Relaxed structures: TaRh3

Superlattices of TaRh3 and SbRh3 were built with (001) interfaces. Each has n planes of Ta and then n of Sb, and n was varied. Each stands free: its atoms and lattice relaxed, so the two kinds of layer share one in-plane lattice. The two pure crystals are given unstrained, in the same structure.

TaRh3 (Pm-3m), relaxed in HISS:
{"group": "Pm-3m", "cell": {"a": 3.837}, "sites": [["Rh", "3c", 0, 0.5, 0.5], ["Ta", "1a", 0, 0, 0]]}

TaRh3 (Pm-3m), relaxed in HSE06:
{"group": "Pm-3m", "cell": {"a": 3.848}, "sites": [["Rh", "3c", 0, 0.5, 0.5], ["Ta", "1a", 0, 0, 0]]}

TaSbRh6 (P4/mmm), 1 + 1 superlattice, relaxed in PBEsol:
{"group": "P4/mmm", "cell": {"a": 3.874, "c": 7.766}, "sites": [["Rh", "1c", 0.5, 0.5, 0], ["Rh", "1d", 0.5, 0.5, 0.5], ["Rh", "4i", 0, 0.5, 0.2582], ["Sb", "1a", 0, 0, 0], ["Ta", "1b", 0, 0, 0.5]]}

TaSbRh6 (P4/mmm), 1 + 1 superlattice, relaxed in HISS:
{"group": "P4/mmm", "cell": {"a": 3.865, "c": 7.712}, "sites": [["Rh", "1c", 0.5, 0.5, 0], ["Rh", "1d", 0.5, 0.5, 0.5], ["Rh", "4i", 0, 0.5, 0.2566], ["Sb", "1a", 0, 0, 0], ["Ta", "1b", 0, 0, 0.5]]}

TaSbRh6 (P4/mmm), 1 + 1 superlattice, relaxed in HSE06:
{"group": "P4/mmm", "cell": {"a": 3.877, "c": 7.748}, "sites": [["Rh", "1c", 0.5, 0.5, 0], ["Rh", "1d", 0.5, 0.5, 0.5], ["Rh", "4i", 0, 0.5, 0.2573], ["Sb", "1a", 0, 0, 0], ["Ta", "1b", 0, 0, 0.5]]}

TaSbRh6 (P4/mmm), 2 + 2 superlattice, relaxed in r2SCAN:
{"group": "P4/mmm", "cell": {"a": 3.89, "c": 15.621}, "sites": [["Rh", "2e", 0, 0.5, 0.5], ["Rh", "2f", 0, 0.5, 0], ["Rh", "2h", 0.5, 0.5, 0.1273], ["Rh", "2h", 0.5, 0.5, 0.3772], ["Rh", "4i", 0, 0.5, 0.2563], ["Sb", "2g", 0, 0, 0.1255], ["Ta", "2g", 0, 0, 0.3756]]}

TaSbRh6 (P4/mmm), 2 + 2 superlattice, relaxed in PBEsol:
{"group": "P4/mmm", "cell": {"a": 3.871, "c": 15.542}, "sites": [["Rh", "2e", 0, 0.5, 0.5], ["Rh", "2f", 0, 0.5, 0], ["Rh", "2h", 0.5, 0.5, 0.1272], ["Rh", "2h", 0.5, 0.5, 0.3771], ["Rh", "4i", 0, 0.5, 0.2561], ["Sb", "2g", 0, 0, 0.1256], ["Ta", "2g", 0, 0, 0.3756]]}

TaSbRh6 (P4/mmm), 2 + 2 superlattice, relaxed in HISS:
{"group": "P4/mmm", "cell": {"a": 3.857, "c": 15.478}, "sites": [["Rh", "2e", 0, 0.5, 0.5], ["Rh", "2f", 0, 0.5, 0], ["Rh", "2h", 0.5, 0.5, 0.1267], ["Rh", "2h", 0.5, 0.5, 0.3767], ["Rh", "4i", 0, 0.5, 0.2551], ["Sb", "2g", 0, 0, 0.1254], ["Ta", "2g", 0, 0, 0.3753]]}

TaSbRh6 (P4/mmm), 2 + 2 superlattice, relaxed in HSE06:
{"group": "P4/mmm", "cell": {"a": 3.871, "c": 15.539}, "sites": [["Rh", "2e", 0, 0.5, 0.5], ["Rh", "2f", 0, 0.5, 0], ["Rh", "2h", 0.5, 0.5, 0.1268], ["Rh", "2h", 0.5, 0.5, 0.3768], ["Rh", "4i", 0, 0.5, 0.2555], ["Sb", "2g", 0, 0, 0.1254], ["Ta", "2g", 0, 0, 0.3754]]}

SbRh3 (Pm-3m), relaxed in PBEsol:
{"group": "Pm-3m", "cell": {"a": 3.906}, "sites": [["Rh", "3c", 0, 0.5, 0.5], ["Sb", "1a", 0, 0, 0]]}

SbRh3 (Pm-3m), relaxed in HISS:
{"group": "Pm-3m", "cell": {"a": 3.887}, "sites": [["Rh", "3c", 0, 0.5, 0.5], ["Sb", "1a", 0, 0, 0]]}

SbRh3 (Pm-3m), relaxed in HSE06:
{"group": "Pm-3m", "cell": {"a": 3.903}, "sites": [["Rh", "3c", 0, 0.5, 0.5], ["Sb", "1a", 0, 0, 0]]}
